Relaxed structures: Cs2S3

Biaxial strain was applied to Cs2S3 in the (010) plane. Positive strain is tensile. The atoms and the rest of the lattice relaxed, so that the only stress is the imposed one.

Cs2S3 (Cmc21), -2% biaxial strain in the (010) plane, relaxed in PBEsol (GPAW):
{"group": "Cmc2_1", "cell": {"a": 7.412, "b": 11.197, "c": 7.776}, "sites": [["Cs", "4a", 0, 0.102, 0.462], ["Cs", "4a", 0, 0.4181, 0.7003], ["S", "4a", 0, 0.1991, 0.9984], ["S", "8b", 0.2273, 0.1607, 0.8494]]}

Cs2S3 (Cmc21), -1% biaxial strain in the (010) plane, relaxed in PBEsol (GPAW):
{"group": "Cmc2_1", "cell": {"a": 7.488, "b": 11.089, "c": 7.855}, "sites": [["Cs", "4a", 0, 0.1022, 0.4638], ["Cs", "4a", 0, 0.4206, 0.6977], ["S", "4a", 0, 0.2011, 0.9975], ["S", "8b", 0.225, 0.1616, 0.8502]]}

Cs2S3 (Cmc21), +1% biaxial strain in the (010) plane, relaxed in PBEsol (GPAW):
{"group": "Cmc2_1", "cell": {"a": 7.639, "b": 10.861, "c": 8.014}, "sites": [["Cs", "4a", 0, 0.102, 0.4686], ["Cs", "4a", 0, 0.4267, 0.6924], ["S", "4a", 0, 0.206, 0.9953], ["S", "8b", 0.2205, 0.1645, 0.8516]]}

Cs2S3 (Cmc21), +2% biaxial strain in the (010) plane, relaxed in PBEsol (GPAW):
{"group": "Cmc2_1", "cell": {"a": 7.715, "b": 10.744, "c": 8.093}, "sites": [["Cs", "4a", 0, 0.1015, 0.4717], ["Cs", "4a", 0, 0.4303, 0.6898], ["S", "4a", 0, 0.209, 0.9939], ["S", "8b", 0.2185, 0.1665, 0.852]]}

Cs2S3 (Cmc21), +2% biaxial strain in the (010) plane, other dimensions held, relaxed in PBEsol (GPAW):
{"group": "Cmc2_1", "cell": {"a": 7.715, "b": 10.98, "c": 8.093}, "sites": [["Cs", "4a", 0, 0.1039, 0.4666], ["Cs", "4a", 0, 0.4228, 0.6954], ["S", "4a", 0, 0.2022, 0.9937], ["S", "8b", 0.2191, 0.1617, 0.8519]]}
